Computed properties of BeZn2OTe2 (P63mc)

BeZn2OTe2 was built from BeZn2STe2 (P63mc; itself made from ZnTe by substitution) by replacing S by O.

Method
r2SCAN: meta-GGA DFT (our DFT code), gave the structure
HSE06: hybrid DFT (VASP), relaxed for itself
PBEsol: plane-wave DFT (our DFT code), relaxed for itself

Computing times, on virtual CPUs of a shared AMD EPYC server
Method | k-points | One run
r2SCAN (our DFT code) | 7×7×1 | 32 s on 1 CPU
PBEsol (our DFT code) | 7×7×1 | 21 s on 1 CPU
r2SCAN+D3(BJ)-ATM (our DFT code) | 7×7×1 | 20 s on 1 CPU
PBE0 (our DFT code) | 4×4×1 | 86 s on 1 CPU
HSE06 (VASP) | 4×4×1 | not given
One run is the wall time to compute the 12-atom cell from scratch, at fixed geometry with those k-points, plus any analysis of its bands, orbitals and charges, which differs between methods. Semilocal runs correct the energies, forces and stresses of PBE0 (our DFT code) and HSE06 (VASP) for a coarse k-mesh, and a single run's time leaves them out.

A machine-learned potential finds that this structure, once disturbed, distorts and gains at least 97 meV per atom. Spin-orbit coupling is left out of the properties listed below, though the crystal holds Te. The HSE06 k-mesh is coarse, which can put its gap about 0.1 eV off.

Structure
The crystal is hexagonal (P63mc). Its primitive cell in POSCAR format:
BeZn2OTe2
1.0
0 -3.4451 1.989
0 3.4451 1.989
-18.3823 0 0
Be O Zn Te
2 2 4 4
Direct
0.6667 0.3333 0.2001
0.3333 0.6667 0.7001
0.6667 0.3333 0.283
0.3333 0.6667 0.783
0.3333 0.6667 0.0026
0.3333 0.6667 0.3014
0.6667 0.3333 0.5026
0.6667 0.3333 0.8014
0.3333 0.6667 0.1448
0.3333 0.6667 0.4433
0.6667 0.3333 0.6448
0.6667 0.3333 0.9433

Properties
Property | Method and value
Band gap (eV) | r2SCAN gives 0.00, HSE06 gives 0.43, PBEsol gives 0.00
Formation energy (eV/atom) | r2SCAN gives −0.750, HSE06 gives −0.760, PBEsol gives −0.623
Volume per atom (Å³) | r2SCAN gives 20.99, HSE06 gives 21.22, PBEsol gives 20.44
Harmonic-mean electron mass (m_e) | HSE06 gives 0.159

It has no band gap in r2SCAN. PBE0 typically makes a semiconductor's gap 0.5 eV too wide. The hybrid PBE0 in our DFT code disagrees on the band gap, giving 1.08 eV. TM in the program VASP has no result, as its relaxation didn't settle in 14 steps.

Stability
At 0 K, r2SCAN finds it unstable, with imaginary vibration at the zone centre (down to 102i cm⁻¹).